Crystal record: LaCuSbS (R-3m)

This crystal was derived from LaZnSbS (R-3m) by replacing Zn by Cu.

Method
VASP relaxed the cell in r2SCAN, with PBE PAW potentials (S, Cu, Sb, La), a 500 eV cutoff, Gaussian smearing of 0.1 eV. A copy was also relaxed with PBEsol (VASP) and the machine-learned potential MACE-MPA-0.

Computing times, on virtual CPUs of a shared Intel Xeon server
Method | k-points | One run
r2SCAN (VASP) | 10×10×10 | 7.6 min on 16 CPUs
PBEsol (VASP) | 10×10×10 | 2.8 min on 12 CPUs
MACE-MPA-0 | n/a | 6.9 s on 1 CPU
One run is the wall time to compute the 8-atom cell from scratch, at fixed geometry with those k-points, plus any analysis of its bands, orbitals and charges, which differs between methods.

A machine-learned potential finds that this structure, once disturbed, distorts and gains at least 29 meV per atom. The formation energy's elemental references include the S8 molecule. The density of states is a broadened average over interpolated bands, and can be 20% or more from the value at the Fermi level itself.

Properties
Method | Formation energy (eV/atom) | Volume per atom (Å³) | Density of states at E_F (states/eV per atom)
r2SCAN | −1.169 | 25.37 | 0.42
PBEsol | −1.006 | 24.27 | 0.41
MACE-MPA-0 | −1.011 | 25.50 | n/a

It has no band gap in r2SCAN, and the states at the Fermi level are mainly Sb p and Cu d.

Stability
At 0 K, MACE-MPA-0 finds it unstable, with imaginary vibration at the zone centre (down to 37i cm⁻¹).

Structure
data_LaCuSbS
_symmetry_space_group_name_H-M 'R-3m'
_symmetry_Int_Tables_number 166
_cell_length_a 4.537
_cell_length_b 4.537
_cell_length_c 34.152
_cell_angle_alpha 90
_cell_angle_beta 90
_cell_angle_gamma 120
loop_
_atom_site_label
_atom_site_fract_x
_atom_site_fract_y
_atom_site_fract_z
S1 0 0 0.1974
Cu1 0 0 0.2972
Sb1 0 0 0.375
La1 0 0 0.109